Relaxed structures: GaAlSe3

Films of GaAlSe3 with (010) faces were cut to different thicknesses. Each has the bulk's composition, and bare surfaces. Indices refer to the conventional cell of the ordered crystal (Cc). The in-plane lattice was held at the bulk's, and all atoms relaxed.

The (010) surface of GaAlSe3 (Cc), 6.8 Å film, relaxed in PBE (GPAW):
20
Lattice="10.3456 -0.0014 0 -0.9785 7.4023 0 0 0 17.784" pbc="T T F"
Se 8.387 2.923 6.704
Se 7.897 6.624 6.704
Se 4.933 2.954 7.247
Se 4.444 6.655 7.247
Ga 6.947 1.18 7.596
Ga 6.458 4.881 7.596
Se 1.691 1.235 7.651
Se 1.201 4.936 7.651
Al -0.046 2.897 8.117
Al -0.535 6.599 8.117
Al 5.127 2.897 9.667
Al 4.638 6.598 9.667
Se 6.863 1.234 10.133
Se 6.374 4.935 10.133
Ga 1.774 1.181 10.188
Ga 1.285 4.882 10.188
Se -0.239 2.954 10.537
Se -0.729 6.656 10.537
Se 3.214 2.924 11.08
Se 2.725 6.625 11.08

The (010) surface of GaAlSe3 (Cc), 10.3 Å film, relaxed in PBE (GPAW):
30
Lattice="10.3456 -0.0014 0 -0.9785 7.4023 0 0 0 21.2026" pbc="T T F"
Se 1.219 4.521 6.346
Se 8.406 2.702 6.427
Se 4.344 7.095 6.689
Ga 5.916 5.402 7.198
Se 7.927 6.573 7.263
Ga 6.772 1.4 7.56
Al 0.136 2.774 7.557
Se 4.851 3.284 7.67
Al -0.256 5.713 7.727
Se 1.598 0.772 7.831
Se -0.404 4.061 9.667
Se 2.802 6.246 9.913
Al 5.287 3.166 10.038
Ga 2.112 0.69 10.206
Se 6.919 1.375 10.177
Ga 1.623 4.391 10.996
Se 6.429 5.076 11.025
Al 4.798 6.867 11.164
Se 3.292 2.545 11.29
Se 0.085 0.36 11.536
Se 1.109 4.473 13.372
Al 0.233 2.012 13.476
Se 4.361 6.985 13.533
Ga 6.282 5.101 13.643
Al -0.354 6.475 13.646
Se 8.416 2.872 13.939
Ga 6.405 1.701 14.004
Se 4.834 3.394 14.514
Se 7.917 6.403 14.776
Se 1.708 0.82 14.857

The (010) surface of GaAlSe3 (Cc), 13.7 Å film, relaxed in PBE (GPAW):
40
Lattice="10.3456 -0.0014 0 -0.9785 7.4023 0 0 0 24.6211" pbc="T T F"
Se 8.406 2.718 6.436
Se 1.193 4.519 6.381
Se 4.344 7.083 6.583
Ga 5.893 5.411 7.202
Se 7.897 6.575 7.435
Ga 6.735 1.401 7.502
Al 0.142 2.737 7.571
Se 4.822 3.293 7.69
Se 1.642 0.755 7.761
Al -0.269 5.699 7.785
Se -0.419 3.995 9.697
Se 2.838 6.215 9.952
Ga 2.107 0.648 10.148
Se 6.874 1.311 10.078
Al 5.227 3.088 10.062
Ga 1.58 4.398 11.026
Se 0.025 0.13 11.182
Se 6.354 4.98 11.158
Se 3.211 2.53 11.333
Al 4.787 6.881 11.264
Se 8.384 2.529 13.288
Se 5.198 0.129 13.439
Al -0.386 6.882 13.357
Se 1.181 4.981 13.463
Ga 6.752 4.397 13.595
Ga 7.279 0.647 14.473
Se 1.702 1.311 14.543
Al 0.054 3.089 14.559
Se 8.01 6.214 14.669
Se 4.754 3.995 14.925
Al 4.904 5.698 16.836
Se 6.815 0.755 16.86
Se -0.351 3.294 16.931
Al 5.315 2.736 17.05
Ga 1.562 1.402 17.119
Se 2.725 6.575 17.186
Ga 0.72 5.411 17.419
Se -0.829 7.084 18.038
Se 3.233 2.719 18.185
Se 6.366 4.519 18.24
